Crystal record: La2InSi2 (C2/m)

This crystal was built from La2ZnSi2 (C2/m) by replacing Zn by Cd, then replacing Cd by In.

How was it computed?
The geometry is from PBEsol (VASP, 500 eV cutoff) under symmetry constraints. Single-point runs followed with MS0 (VASP). Values from the machine-learned potential PET-OMAD-S follow a separate relaxation.

Computing times, on virtual CPUs of a shared Intel Xeon server
Method | k-points | One run
PBEsol (VASP) | 7×7×3 | 3.2 min on 4 CPUs
MS0 (VASP) | 7×7×3 | 6.9 min on 4 CPUs
r2SCAN (VASP) | 7×7×3 | 2.7 min on 16 CPUs
PET-OMAD-S | n/a | under 1 s on 1 CPU
One run is the wall time to compute the 10-atom cell from scratch, at fixed geometry with those k-points, plus any analysis of its bands, orbitals and charges, which differs between methods.

MS0 is the first meta-GGA “made simple”. The density of states is a broadened average over interpolated bands, and can be 20% or more from the value at the Fermi level itself.

Where are the atoms?
The crystal is monoclinic (C2/m). Its primitive cell in JSON:
{"lattice_angstrom": [[5.6924, -2.2276, 0.0118], [5.6924, 2.2276, 0.0118], [-5.2799, 0.0, 9.7613]], "species": ["Si", "Si", "Si", "Si", "In", "In", "La", "La", "La", "La"], "fractional": [[0.0081, 0.0081, 0.8998], [0.9919, 0.9919, 0.1002], [0.3857, 0.3857, 0.3966], [0.6143, 0.6143, 0.6034], [0.4277, 0.4277, 0.1814], [0.5723, 0.5723, 0.8186], [0.1093, 0.1093, 0.4125], [0.8907, 0.8907, 0.5875], [0.2918, 0.2918, 0.846], [0.7082, 0.7082, 0.154]]}

What does the calculation predict?
Property | PBEsol | PET-OMAD-S | MS0
Formation energy (eV/atom) | −0.612 | −0.577 | n/a
Volume per atom (Å³) | 24.78 | 24.78 | n/a
Bulk modulus (GPa) | n/a | 61 | n/a
Density of states at E_F (states/eV per atom) | 0.47 | n/a | 0.38

It has no band gap in PBEsol.

What has been measured?
A sample of this composition has been made, with a cell that fits Pbam (Jehle et al., 2015).

What is known of its stability?
At 0 K, PET-OMAD-S finds no imaginary vibration in a supercell of 40 atoms.